Relaxed structures: Nb

The outermost plane of Nb on both faces of a (111) film of Nb was replaced by Mo, Ag or Ta. The film has 9 atoms in its cell. They relaxed, at the in-plane lattice that an earlier step gave it.

A (111) film of Nb, about 8 Å thick, relaxed in PBEsol (VASP):
9
Lattice="4.62 0 0 -2.31 4.0011 0 0 0 20.5445" pbc="T T F"
Nb 2.31 1.334 6.818
Nb 0 2.667 7.537
Nb 0 0 8.316
Nb 2.31 1.334 9.391
Nb 0 2.667 10.272
Nb 0 0 11.154
Nb 2.31 1.334 12.228
Nb 0 2.667 13.008
Nb 0 0 13.727

A (111) film of Nb, about 8 Å thick, with Mo for the outermost Nb, relaxed in PBEsol (VASP):
9
Lattice="4.62 0 0 -2.31 4.0011 0 0 0 19.9082" pbc="T T F"
Mo 2.31 1.334 6.594
Nb 0 2.667 7.198
Nb 0 0 7.984
Nb 2.31 1.334 9.063
Nb 0 2.667 9.954
Nb 0 0 10.845
Nb 2.31 1.334 11.924
Nb 0 2.667 12.71
Mo 0 0 13.314

A (111) film of Nb, about 8 Å thick, with Ag for the outermost Nb, relaxed in PBEsol (VASP):
9
Lattice="4.62 0 0 -2.31 4.0011 0 0 0 19.9082" pbc="T T F"
Ag 2.31 1.334 6.256
Nb 0 2.667 7.34
Nb 0 0 8.038
Nb 2.31 1.334 8.981
Nb 0 2.667 9.954
Nb 0 0 10.927
Nb 2.31 1.334 11.871
Nb 0 2.667 12.568
Ag 0 0 13.652

A (111) film of Nb, about 8 Å thick, with Ta for the outermost Nb, relaxed in PBEsol (VASP):
9
Lattice="4.62 0 0 -2.31 4.0011 0 0 0 19.9082" pbc="T T F"
Ta 2.31 1.334 6.5
Nb 0 2.667 7.215
Nb 0 0 7.965
Nb 2.31 1.334 9.083
Nb 0 2.667 9.954
Nb 0 0 10.826
Nb 2.31 1.334 11.943
Nb 0 2.667 12.693
Ta 0 0 13.409
